Relaxed structures: TiCo5

Biaxial strain was applied to TiCo5 in the (010) plane. Positive strain is tensile. Indices refer to the conventional cell of the ordered crystal (Cm). On the hexagonal axes of the simpler crystal in which Ti and Co aren't told apart, (010) is of the type {11-20}. The atoms and the rest of the lattice relaxed, so that the only stress is the imposed one.

TiCo5 (Cm), -0.75% biaxial strain in the (010) plane, spin-polarized, relaxed in PBEsol:
{"group": "Cm", "cell": {"a": 9.047, "b": 2.564, "c": 5.827, "beta": 105.19}, "sites": [["Co", "2a", 0.1199, 0.5, 0.7174], ["Co", "2a", 0.1693, 0.5, 0.3363], ["Co", "2a", 0.2738, 0, 0.06], ["Co", "2a", 0.3308, 0, 0.6578], ["Co", "2a", 0.4472, 0.5, 0.4002], ["Ti", "2a", 0.4966, 0.5, 0.9962]]}

TiCo5 (Cm), +0.75% biaxial strain in the (010) plane, spin-polarized, relaxed in PBEsol:
{"group": "Cm", "cell": {"a": 9.183, "b": 2.52, "c": 5.915, "beta": 105.19}, "sites": [["Co", "2a", 0.1192, 0.5, 0.7143], ["Co", "2a", 0.1711, 0.5, 0.3384], ["Co", "2a", 0.2724, 0, 0.0579], ["Co", "2a", 0.3315, 0, 0.6595], ["Co", "2a", 0.4458, 0.5, 0.3984], ["Ti", "2a", 0.4978, 0.5, 0.9992]]}

TiCo5 (Cm), +1.5% biaxial strain in the (010) plane, spin-polarized, relaxed in PBEsol:
{"group": "Cm", "cell": {"a": 9.252, "b": 2.502, "c": 5.959, "beta": 105.19}, "sites": [["Co", "2a", 0.1189, 0.5, 0.713], ["Co", "2a", 0.172, 0.5, 0.3393], ["Co", "2a", 0.2718, 0, 0.057], ["Co", "2a", 0.3318, 0, 0.6603], ["Co", "2a", 0.4451, 0.5, 0.3978], ["Ti", "2a", 0.4984, 0.5, 0.0004]]}

TiCo5 (Cm), +1.5% biaxial strain in the (010) plane, other dimensions held, spin-polarized, relaxed in PBEsol:
{"group": "Cm", "cell": {"a": 9.252, "b": 2.54, "c": 5.959, "beta": 105.19}, "sites": [["Co", "2a", 0.1195, 0.5, 0.714], ["Co", "2a", 0.1713, 0.5, 0.3385], ["Co", "2a", 0.2722, 0, 0.0579], ["Co", "2a", 0.3314, 0, 0.6594], ["Co", "2a", 0.4457, 0.5, 0.3989], ["Ti", "2a", 0.4978, 0.5, 0.9991]]}
